Relaxed structures: Ca2InGaN2

In Ca2InGaN2, one Ga atom in 4 was replaced by Al, Cd or Sn. All runs used one cell of 24 atoms, in which the atoms and the lattice relaxed.

Ca2InGaN2 (P4mm), relaxed in HSE06:
{"group": "P4mm", "cell": {"a": 3.607, "c": 7.895}, "sites": [["Ca", "1a", 0, 0, 0.9985], ["Ca", "1b", 0.5, 0.5, 0.7205], ["Ga", "1b", 0.5, 0.5, 0.2574], ["In", "1a", 0, 0, 0.4364], ["N", "1a", 0, 0, 0.6982], ["N", "1b", 0.5, 0.5, 0.025]]}

Ca2InGaN2 (P4mm), relaxed in HSE12s:
{"group": "P4mm", "cell": {"a": 3.597, "c": 7.898}, "sites": [["Ca", "1a", 0, 0, 0.998], ["Ca", "1b", 0.5, 0.5, 0.7211], ["Ga", "1b", 0.5, 0.5, 0.2568], ["In", "1a", 0, 0, 0.437], ["N", "1a", 0, 0, 0.6978], ["N", "1b", 0.5, 0.5, 0.0253]]}

Al substituting for Ga in Ca2InGaN2 (P4mm), 1 in 4, relaxed in r2SCAN:
{"group": "I4mm", "cell": {"a": 7.215, "c": 15.717}, "sites": [["Al", "2a", 0, 0, 0.6225], ["Ca", "2a", 0, 0, 0.39], ["Ca", "2a", 0, 0, 0.8907], ["Ca", "4b", 0, 0.5, 0.3904], ["Ca", "8c", 0.2499, 0.2499, 0.2503], ["Ga", "2a", 0, 0, 0.12], ["Ga", "4b", 0, 0.5, 0.1206], ["In", "8c", 0.2489, 0.2489, 0.5328], ["N", "2a", 0, 0, 0.2371], ["N", "2a", 0, 0, 0.736], ["N", "4b", 0, 0.5, 0.2374], ["N", "8c", 0.2497, 0.2497, 0.9006]]}

Al substituting for Ga in Ca2InGaN2 (P4mm), 1 in 4, relaxed in PBEsol:
{"group": "I4mm", "cell": {"a": 7.156, "c": 15.629}, "sites": [["Al", "2a", 0, 0, 0.6222], ["Ca", "2a", 0, 0, 0.3902], ["Ca", "2a", 0, 0, 0.8908], ["Ca", "4b", 0, 0.5, 0.3907], ["Ca", "8c", 0.2499, 0.2499, 0.2502], ["Ga", "2a", 0, 0, 0.12], ["Ga", "4b", 0, 0.5, 0.1204], ["In", "8c", 0.2493, 0.2493, 0.5328], ["N", "2a", 0, 0, 0.2379], ["N", "2a", 0, 0, 0.7368], ["N", "4b", 0, 0.5, 0.2382], ["N", "8c", 0.2497, 0.2497, 0.8999]]}

Al substituting for Ga in Ca2InGaN2 (P4mm), 1 in 4, relaxed in HSE06:
{"group": "I4mm", "cell": {"a": 7.21, "c": 15.806}, "sites": [["Al", "2a", 0, 0, 0.6234], ["Ca", "2a", 0, 0, 0.3894], ["Ca", "2a", 0, 0, 0.8901], ["Ca", "4b", 0, 0.5, 0.3898], ["Ca", "8c", 0.2499, 0.2499, 0.251], ["Ga", "2a", 0, 0, 0.121], ["Ga", "4b", 0, 0.5, 0.1215], ["In", "8c", 0.2488, 0.2488, 0.5317], ["N", "2a", 0, 0, 0.2372], ["N", "2a", 0, 0, 0.7359], ["N", "4b", 0, 0.5, 0.2376], ["N", "8c", 0.2497, 0.2497, 0.9008]]}

Al substituting for Ga in Ca2InGaN2 (P4mm), 1 in 4, relaxed in HSE12s:
{"group": "I4mm", "cell": {"a": 7.19, "c": 15.81}, "sites": [["Al", "2a", 0, 0, 0.6238], ["Ca", "2a", 0, 0, 0.3891], ["Ca", "2a", 0, 0, 0.8897], ["Ca", "4b", 0, 0.5, 0.3895], ["Ca", "8c", 0.2499, 0.2499, 0.2512], ["Ga", "2a", 0, 0, 0.1213], ["Ga", "4b", 0, 0.5, 0.1218], ["In", "8c", 0.2488, 0.2488, 0.5314], ["N", "2a", 0, 0, 0.2371], ["N", "2a", 0, 0, 0.7357], ["N", "4b", 0, 0.5, 0.2374], ["N", "8c", 0.2498, 0.2498, 0.9009]]}

Cd substituting for Ga in Ca2InGaN2 (P4mm), 1 in 4, relaxed in r2SCAN:
{"group": "I4mm", "cell": {"a": 7.207, "c": 15.95}, "sites": [["Ca", "2a", 0, 0, 0.3894], ["Ca", "2a", 0, 0, 0.8914], ["Ca", "4b", 0, 0.5, 0.3886], ["Ca", "8c", 0.2466, 0.2466, 0.7512], ["Cd", "2a", 0, 0, 0.617], ["Ga", "2a", 0, 0, 0.1222], ["Ga", "4b", 0, 0.5, 0.1212], ["In", "8c", 0.2469, 0.2469, 0.0307], ["N", "2a", 0, 0, 0.2373], ["N", "2a", 0, 0, 0.7484], ["N", "4b", 0, 0.5, 0.2362], ["N", "8c", 0.2496, 0.2496, 0.4007]]}

Cd substituting for Ga in Ca2InGaN2 (P4mm), 1 in 4, relaxed in PBEsol:
{"group": "I4mm", "cell": {"a": 7.145, "c": 15.856}, "sites": [["Ca", "2a", 0, 0, 0.3896], ["Ca", "2a", 0, 0, 0.8917], ["Ca", "4b", 0, 0.5, 0.3888], ["Ca", "8c", 0.2469, 0.2469, 0.7511], ["Cd", "2a", 0, 0, 0.6173], ["Ga", "2a", 0, 0, 0.1221], ["Ga", "4b", 0, 0.5, 0.1209], ["In", "8c", 0.2471, 0.2471, 0.0307], ["N", "2a", 0, 0, 0.2381], ["N", "2a", 0, 0, 0.7488], ["N", "4b", 0, 0.5, 0.2369], ["N", "8c", 0.2496, 0.2496, 0.4001]]}

Cd substituting for Ga in Ca2InGaN2 (P4mm), 1 in 4, relaxed in HSE06:
{"group": "I4mm", "cell": {"a": 7.2, "c": 16.069}, "sites": [["Ca", "2a", 0, 0, 0.3885], ["Ca", "2a", 0, 0, 0.8905], ["Ca", "4b", 0, 0.5, 0.3879], ["Ca", "8c", 0.2463, 0.2463, 0.7519], ["Cd", "2a", 0, 0, 0.6187], ["Ga", "2a", 0, 0, 0.1234], ["Ga", "4b", 0, 0.5, 0.1222], ["In", "8c", 0.2474, 0.2474, 0.0293], ["N", "2a", 0, 0, 0.2373], ["N", "2a", 0, 0, 0.7487], ["N", "4b", 0, 0.5, 0.2363], ["N", "8c", 0.2495, 0.2495, 0.4009]]}

Cd substituting for Ga in Ca2InGaN2 (P4mm), 1 in 4, relaxed in HSE12s:
{"group": "I4mm", "cell": {"a": 7.174, "c": 16.094}, "sites": [["Ca", "2a", 0, 0, 0.3882], ["Ca", "2a", 0, 0, 0.8902], ["Ca", "4b", 0, 0.5, 0.3875], ["Ca", "8c", 0.2463, 0.2463, 0.7523], ["Cd", "2a", 0, 0, 0.619], ["Ga", "2a", 0, 0, 0.1237], ["Ga", "4b", 0, 0.5, 0.1226], ["In", "8c", 0.2473, 0.2473, 0.0289], ["N", "2a", 0, 0, 0.2371], ["N", "2a", 0, 0, 0.7486], ["N", "4b", 0, 0.5, 0.2361], ["N", "8c", 0.2495, 0.2495, 0.401]]}

Sn substituting for Ga in Ca2InGaN2 (P4mm), 1 in 4, relaxed in r2SCAN:
{"group": "I4mm", "cell": {"a": 7.274, "c": 15.756}, "sites": [["Ca", "2a", 0, 0, 0.3925], ["Ca", "2a", 0, 0, 0.8884], ["Ca", "4b", 0, 0.5, 0.3904], ["Ca", "8c", 0.2484, 0.2484, 0.251], ["Ga", "2a", 0, 0, 0.123], ["Ga", "4b", 0, 0.5, 0.1205], ["In", "8c", 0.2382, 0.2382, 0.0321], ["N", "2a", 0, 0, 0.24], ["N", "2a", 0, 0, 0.7408], ["N", "4b", 0, 0.5, 0.2374], ["N", "8c", 0.2492, 0.2492, 0.9003], ["Sn", "2a", 0, 0, 0.6128]]}

Sn substituting for Ga in Ca2InGaN2 (P4mm), 1 in 4, relaxed in PBEsol:
{"group": "I4mm", "cell": {"a": 7.214, "c": 15.674}, "sites": [["Ca", "2a", 0, 0, 0.3927], ["Ca", "2a", 0, 0, 0.8887], ["Ca", "4b", 0, 0.5, 0.3905], ["Ca", "8c", 0.2484, 0.2484, 0.251], ["Ga", "2a", 0, 0, 0.1232], ["Ga", "4b", 0, 0.5, 0.1202], ["In", "8c", 0.2381, 0.2381, 0.0319], ["N", "2a", 0, 0, 0.2409], ["N", "2a", 0, 0, 0.7417], ["N", "4b", 0, 0.5, 0.2381], ["N", "8c", 0.2494, 0.2494, 0.8997], ["Sn", "2a", 0, 0, 0.6129]]}

Sn substituting for Ga in Ca2InGaN2 (P4mm), 1 in 4, relaxed in HSE06:
{"group": "I4mm", "cell": {"a": 7.265, "c": 15.846}, "sites": [["Ca", "2a", 0, 0, 0.392], ["Ca", "2a", 0, 0, 0.8876], ["Ca", "4b", 0, 0.5, 0.3899], ["Ca", "8c", 0.2482, 0.2482, 0.2517], ["Ga", "2a", 0, 0, 0.1237], ["Ga", "4b", 0, 0.5, 0.1214], ["In", "8c", 0.2386, 0.2386, 0.0311], ["N", "2a", 0, 0, 0.2399], ["N", "2a", 0, 0, 0.7404], ["N", "4b", 0, 0.5, 0.2374], ["N", "8c", 0.2493, 0.2493, 0.9005], ["Sn", "2a", 0, 0, 0.6136]]}

Sn substituting for Ga in Ca2InGaN2 (P4mm), 1 in 4, relaxed in HSE12s:
{"group": "I4mm", "cell": {"a": 7.244, "c": 15.849}, "sites": [["Ca", "2a", 0, 0, 0.3918], ["Ca", "2a", 0, 0, 0.8874], ["Ca", "4b", 0, 0.5, 0.3896], ["Ca", "8c", 0.2483, 0.2483, 0.252], ["Ga", "2a", 0, 0, 0.124], ["Ga", "4b", 0, 0.5, 0.1217], ["In", "8c", 0.2387, 0.2387, 0.0308], ["N", "2a", 0, 0, 0.2398], ["N", "2a", 0, 0, 0.7402], ["N", "4b", 0, 0.5, 0.2373], ["N", "8c", 0.2492, 0.2492, 0.9007], ["Sn", "2a", 0, 0, 0.6138]]}
